Crystal record: VMn3N (Pm-3m)

This crystal was derived from VFe3N (Pm-3m; itself made from Fe3NiN by substitution) by replacing Fe by Mn.

Method
We optimised the atoms and lattice with plane-wave PBE in VASP, keeping the symmetry. We then ran LAK (VASP) on the result. For comparison we relaxed it with the machine-learned potential SevenNet-l3i5.

Computing times, on virtual CPUs of a shared server
Method | k-points | One run
PBE (VASP) | 10×10×10 | 1.9 min on 1 CPU
LAK (VASP) | 10×10×10 | 12 min on 1 CPU
SevenNet-l3i5 | n/a | under 1 s on 1 CPU
One run is the wall time to compute the 5-atom cell from scratch, at fixed geometry with those k-points, plus any analysis of its bands, orbitals and charges, which differs between methods.

The density of states is a broadened average over interpolated bands, and can be 20% or more from the value at the Fermi level itself. The orbitals' densities at the program's own Fermi level add up to more than the PBE density of states. Two such values in three are over 10% too low, and some by half. The properties listed below are for a state with no moment on Mn. The formation energy's elemental references include antiferromagnetic fcc Mn.

Structure
The crystal is cubic (Pm-3m). Its primitive cell in fractional coordinates:
a, b, c = 3.728, 3.728, 3.728 Å; α, β, γ = 90°, 90°, 90°
N 0.5 0.5 0.5
V 0 0 0
Mn 0 0.5 0.5
Mn 0.5 0 0.5
Mn 0.5 0.5 0

Stability
At 0 K, SevenNet-l3i5 finds it unstable, with imaginary vibration at the zone centre (down to 130i cm⁻¹).

Properties
Formation energy (eV/atom): PBE gives −0.280, SevenNet-l3i5 gives −0.240
Volume per atom (Å³): PBE gives 10.36, SevenNet-l3i5 gives 10.17
Bulk modulus (GPa): SevenNet-l3i5 gives 153
Density of states at E_F (states/eV per atom): PBE gives 0.66, LAK gives 0.50

It has no band gap in PBE, and the states at the Fermi level are mainly Mn d.